Relaxed structures: CuAlBr4

In CuAlBr4, every Cu atom was replaced by Li, Na or Au. Each began in the structure of CuAlBr4, and the atoms and the lattice relaxed within its symmetry.

NaAlBr4 (Cmmm), unstable to distortion according to a learned potential, relaxed in PBE+D3(BJ) (VASP) (doubtful):
{"group": "Cmmm", "cell": {"a": 8.956, "b": 9.498, "c": 3.853}, "sites": [["Al", "2a", 0, 0, 0], ["Br", "4g", 0.2285, 0.5, 0], ["Br", "4j", 0, 0.1818, 0.5], ["Na", "2c", 0, 0.5, 0.5]]}

NaAlBr4 (Cmmm), held on the lattice of CuAlBr4, relaxed in PBE+D3(BJ) (VASP):
{"group": "Cmmm", "cell": {"a": 8.356, "b": 9.468, "c": 3.72}, "sites": [["Al", "2a", 0, 0, 0], ["Br", "4g", 0.2191, 0.5, 0], ["Br", "4j", 0, 0.1853, 0.5], ["Na", "2c", 0, 0.5, 0.5]]}
